Relaxed structures: Os4FeGa5

Biaxial strain was applied to Os4FeGa5 in the (110) plane. Positive strain is tensile. The atoms and the rest of the lattice relaxed, so that the only stress is the imposed one.

Os4FeGa5 (P4/mmm), spin-polarized, relaxed in PBEsol (VASP):
{"group": "P4/mmm", "cell": {"a": 3.0, "c": 14.819}, "sites": [["Fe", "1a", 0, 0, 0], ["Ga", "1d", 0.5, 0.5, 0.5], ["Ga", "2h", 0.5, 0.5, 0.0918], ["Ga", "2h", 0.5, 0.5, 0.2952], ["Os", "2g", 0, 0, 0.1921], ["Os", "2g", 0, 0, 0.3978]]}

Os4FeGa5 (P4/mmm), -1.6% biaxial strain in the (110) plane, spin-polarized, relaxed in PBEsol (VASP):
{"group": "Cmmm", "cell": {"a": 4.174, "b": 4.296, "c": 14.583}, "sites": [["Fe", "2a", 0, 0, 0], ["Ga", "2c", 0, 0.5, 0.5], ["Ga", "4l", 0, 0.5, 0.0913], ["Ga", "4l", 0, 0.5, 0.295], ["Os", "4k", 0, 0, 0.1919], ["Os", "4k", 0, 0, 0.3977]]}

Os4FeGa5 (P4/mmm), -0.8% biaxial strain in the (110) plane, spin-polarized, relaxed in PBEsol (VASP):
{"group": "Cmmm", "cell": {"a": 4.208, "b": 4.269, "c": 14.701}, "sites": [["Fe", "2a", 0, 0, 0], ["Ga", "2c", 0, 0.5, 0.5], ["Ga", "4l", 0, 0.5, 0.0915], ["Ga", "4l", 0, 0.5, 0.2951], ["Os", "4k", 0, 0, 0.192], ["Os", "4k", 0, 0, 0.3977]]}

Os4FeGa5 (P4/mmm), +0.8% biaxial strain in the (110) plane, spin-polarized, relaxed in PBEsol (VASP):
{"group": "Cmmm", "cell": {"a": 4.216, "b": 4.276, "c": 14.938}, "sites": [["Fe", "2a", 0, 0, 0], ["Ga", "2c", 0, 0.5, 0.5], ["Ga", "4l", 0, 0.5, 0.0921], ["Ga", "4l", 0, 0.5, 0.2953], ["Os", "4k", 0, 0, 0.1923], ["Os", "4k", 0, 0, 0.3979]]}

Os4FeGa5 (P4/mmm), +1.6% biaxial strain in the (110) plane, spin-polarized, relaxed in PBEsol (VASP):
{"group": "Cmmm", "cell": {"a": 4.191, "b": 4.31, "c": 15.057}, "sites": [["Fe", "2a", 0, 0, 0], ["Ga", "2c", 0, 0.5, 0.5], ["Ga", "4l", 0, 0.5, 0.0926], ["Ga", "4l", 0, 0.5, 0.2955], ["Os", "4k", 0, 0, 0.1925], ["Os", "4k", 0, 0, 0.398]]}

Os4FeGa5 (P4/mmm), +1.6% biaxial strain in the (110) plane, other dimensions held, spin-polarized, relaxed in PBEsol (VASP):
{"group": "Cmmm", "cell": {"a": 4.242, "b": 4.31, "c": 15.057}, "sites": [["Fe", "2a", 0, 0, 0], ["Ga", "2c", 0, 0.5, 0.5], ["Ga", "4l", 0, 0.5, 0.0935], ["Ga", "4l", 0, 0.5, 0.2957], ["Os", "4k", 0, 0, 0.1926], ["Os", "4k", 0, 0, 0.3981]]}
